Relaxed structures: Co2Ag2Cu3

Films of Co2Ag2Cu3 were cut with (001) or (100) faces. Each has the bulk's composition, and bare surfaces. Indices refer to the conventional cell of the ordered crystal (C2/m). The in-plane lattice was held at the bulk's, and all atoms relaxed.

The (001) surface of Co2Ag2Cu3 (C2/m), 11.8 Å film, spin-polarized, relaxed in PBEsol (VASP):
14
Lattice="3.5259 0 0 -1.7629 4.2761 0 0 0 23.8291" pbc="T T F"
Ag 1.763 1.604 6.512
Cu 1.763 4.109 7.424
Co 0 2.406 8.301
Cu 1.763 0.57 8.952
Co 1.763 2.998 9.616
Cu 0 1.337 10.526
Ag 0 3.887 11.416
Ag 1.763 2.125 12.413
Cu 0 0.398 13.303
Co 0 3.014 14.214
Cu 1.763 1.166 14.877
Co 1.763 3.606 15.528
Cu 0 1.903 16.405
Ag 1.763 0.132 17.317

The (100) surface of Co2Ag2Cu3 (C2/m), 8.5 Å film, spin-polarized, relaxed in PBEsol (VASP):
14
Lattice="3.5259 0 0 0 5.9429 0 0 0 21.046" pbc="T T F"
Co 1.763 5.093 6.865
Ag 0 3.163 7.044
Cu 1.763 1.327 7.825
Cu 0 5.561 8.445
Cu 1.763 3.868 8.985
Ag 0 1.986 9.581
Co 1.763 0.064 10.271
Co 0 4.627 10.775
Ag 1.763 2.705 11.465
Cu 0 0.823 12.061
Cu 1.763 5.073 12.601
Cu 0 3.364 13.221
Ag 1.763 1.528 14.002
Co 0 5.541 14.181
